Relaxed structures: Li16BC15

A second B atom was put on C sites at different distances from the first, in B-doped LiC. All runs used one cell of 32 atoms, in which the atoms and the lattice relaxed.

Li16BC15 (Fmm2), spin-polarized, relaxed in r2SCAN (VASP):
{"group": "Fmm2", "cell": {"a": 10.75, "b": 14.457, "c": 9.675}, "sites": [["B", "4a", 0, 0, 0.4244], ["C", "4a", 0, 0, 0.06], ["C", "4a", 0, 0, 0.5655], ["C", "4a", 0, 0, 0.9307], ["C", "8c", 0, 0.2494, 0.9383], ["C", "8c", 0, 0.2497, 0.0677], ["C", "16e", 0.2475, 0.1256, 0.1876], ["C", "16e", 0.2489, 0.1252, 0.317], ["Li", "8d", 0.1195, 0, 0.7466], ["Li", "8d", 0.1306, 0, 0.2287], ["Li", "16e", 0.1193, 0.2499, 0.2532], ["Li", "16e", 0.1297, 0.1233, 0.5066], ["Li", "16e", 0.131, 0.1272, 0.9998]]}

Li16BC15 (Fmm2), spin-polarized, relaxed in PBEsol (Quantum ESPRESSO):
{"group": "Fmm2", "cell": {"a": 10.66, "b": 14.327, "c": 9.644}, "sites": [["B", "4a", 0, 0, 0.4244], ["C", "4a", 0, 0, 0.0615], ["C", "4a", 0, 0, 0.5667], ["C", "4a", 0, 0, 0.9309], ["C", "8c", 0, 0.2493, 0.9369], ["C", "8c", 0, 0.2494, 0.0676], ["C", "16e", 0.2481, 0.1259, 0.1869], ["C", "16e", 0.2486, 0.1249, 0.3177], ["Li", "8d", 0.1194, 0, 0.7474], ["Li", "8d", 0.1306, 0, 0.2307], ["Li", "16e", 0.1187, 0.2498, 0.2522], ["Li", "16e", 0.1295, 0.1234, 0.5062], ["Li", "16e", 0.1315, 0.1268, 0.9999]]}

Li8BC7 (Fmm2), close pair, spin-polarized, relaxed in r2SCAN (VASP):
{"group": "Fmm2", "cell": {"a": 10.945, "b": 14.295, "c": 9.757}, "sites": [["B", "4a", 0, 0, 0.4215], ["B", "4a", 0, 0, 0.5784], ["C", "4a", 0, 0, 0.0639], ["C", "4a", 0, 0, 0.9358], ["C", "8c", 0, 0.2464, 0.5644], ["C", "8c", 0, 0.2464, 0.4359], ["C", "16e", 0.2469, 0.1264, 0.1858], ["C", "16e", 0.247, 0.1264, 0.8141], ["Li", "8d", 0.1266, 0, 0.236], ["Li", "8d", 0.1268, 0, 0.7639], ["Li", "16e", 0.1191, 0.25, 0.7502], ["Li", "16e", 0.129, 0.1269, 0.9999], ["Li", "16e", 0.139, 0.1246, 0.5]]}

Li8BC7 (Fmm2), close pair, spin-polarized, relaxed in PBEsol (Quantum ESPRESSO):
{"group": "Fmm2", "cell": {"a": 10.86, "b": 14.105, "c": 9.729}, "sites": [["B", "4a", 0, 0, 0.421], ["B", "4a", 0, 0, 0.5789], ["C", "4a", 0, 0, 0.0648], ["C", "4a", 0, 0, 0.9354], ["C", "8c", 0, 0.2454, 0.4351], ["C", "8c", 0, 0.2454, 0.5649], ["C", "16e", 0.2474, 0.1265, 0.8148], ["C", "16e", 0.2475, 0.1265, 0.1852], ["Li", "8d", 0.1265, 0, 0.764], ["Li", "8d", 0.1265, 0, 0.236], ["Li", "16e", 0.118, 0.25, 0.25], ["Li", "16e", 0.1295, 0.1281, 0], ["Li", "16e", 0.1399, 0.1235, 0.5]]}

Li8BC7 (P-1), middle pair, relaxed in r2SCAN (VASP):
{"group": "P-1", "cell": {"a": 7.108, "b": 7.147, "c": 8.629, "alpha": 110.1, "beta": 109.33, "gamma": 97.55}, "sites": [["B", "2i", 0.4228, 0.0242, 0.5516], ["C", "2i", 0.0138, 0.2691, 0.8931], ["C", "2i", 0.1072, 0.3543, 0.3725], ["C", "2i", 0.1175, 0.8676, 0.109], ["C", "2i", 0.242, 0.483, 0.3689], ["C", "2i", 0.2853, 0.0569, 0.6312], ["C", "2i", 0.379, 0.6125, 0.8693], ["C", "2i", 0.4966, 0.2436, 0.1269], ["Li", "2i", 0.035, 0.0305, 0.3664], ["Li", "2i", 0.0799, 0.5668, 0.8717], ["Li", "2i", 0.1933, 0.1806, 0.1299], ["Li", "2i", 0.2067, 0.7213, 0.6209], ["Li", "2i", 0.2623, 0.7355, 0.3021], ["Li", "2i", 0.3082, 0.3112, 0.8746], ["Li", "2i", 0.4143, 0.4077, 0.6105], ["Li", "2i", 0.4376, 0.9407, 0.1245]]}

Li8BC7 (started in P-1), middle pair, relaxed in PBEsol (Quantum ESPRESSO):
32
Lattice="-0.1042 -4.6797 -5.3215 -0.0506 -4.6819 5.3238 -7.2731 4.5677 -0.0369" pbc="T T T"
Li -3.719 -2.423 -4.036
Li -5.637 -0.265 -3.985
Li -1.903 -4.732 -3.923
C -5.51 -2.609 -2.817
C -1.883 -3.016 -2.663
C -1.85 -1.761 -2.741
B -6.09 -1.758 -1.901
Li -4.934 0.157 -1.543
Li -1.925 -4.694 -1.357
Li -5.634 -4.498 -1.441
Li -1.812 -0.145 -1.408
Li -3.717 -2.412 -1.33
Li -7.281 1.96 -1.283
Li -0.707 -7.263 -1.144
B -6.825 -0.779 -0.823
C -3.76 -4.09 -0.023
C -0.024 -0.757 0.011
C -3.569 -0.653 -0.016
C -3.518 0.605 -0.048
C -0.192 -8.856 0.064
C -3.793 -5.344 0.055
C -0.133 -4.497 0.131
Li -3.74 -2.373 1.236
Li -1.923 -4.682 1.35
Li -7.279 -2.272 1.261
Li -5.44 0.148 1.271
Li -0.099 -2.573 1.364
C -5.501 -2.931 2.574
C -5.515 -1.669 2.624
C -2.02 -3.03 2.683
C -1.97 -1.773 2.651
Li -3.726 -2.28 4.043

Li8BC7 (C2/m), far pair, spin-polarized, relaxed in r2SCAN (VASP):
{"group": "C2/m", "cell": {"a": 9.715, "b": 10.817, "c": 8.713, "beta": 123.69}, "sites": [["B", "4i", 0.0492, 0.5, 0.2503], ["C", "4i", 0.0546, 0, 0.2488], ["C", "4i", 0.1831, 0, 0.2481], ["C", "4i", 0.1899, 0.5, 0.2506], ["C", "8j", 0.0638, 0.2533, 0.4987], ["C", "8j", 0.185, 0.2487, 0.999], ["Li", "4g", 0, 0.1321, 0], ["Li", "4g", 0, 0.3715, 0], ["Li", "8j", 0.1296, 0.1188, 0.7507], ["Li", "8j", 0.1469, 0.3693, 0.7503], ["Li", "8j", 0.2459, 0.1299, 0.5061]]}

Li8BC7 (C2/m), far pair, spin-polarized, relaxed in PBEsol (Quantum ESPRESSO):
{"group": "C2/m", "cell": {"a": 9.685, "b": 10.724, "c": 8.654, "beta": 124.02}, "sites": [["B", "4i", 0.2007, 0.5, 0.2475], ["C", "4i", 0.0596, 0.5, 0.249], ["C", "4i", 0.0652, 0, 0.2489], ["C", "4i", 0.1954, 0, 0.2491], ["C", "8j", 0.0661, 0.247, 0.5019], ["C", "8j", 0.1856, 0.2488, 0.0014], ["Li", "4g", 0, 0.1316, 0], ["Li", "4g", 0, 0.3701, 0], ["Li", "8j", 0.1033, 0.1299, 0.7495], ["Li", "8j", 0.1209, 0.3812, 0.7506], ["Li", "8j", 0.2404, 0.3697, 0.4927]]}
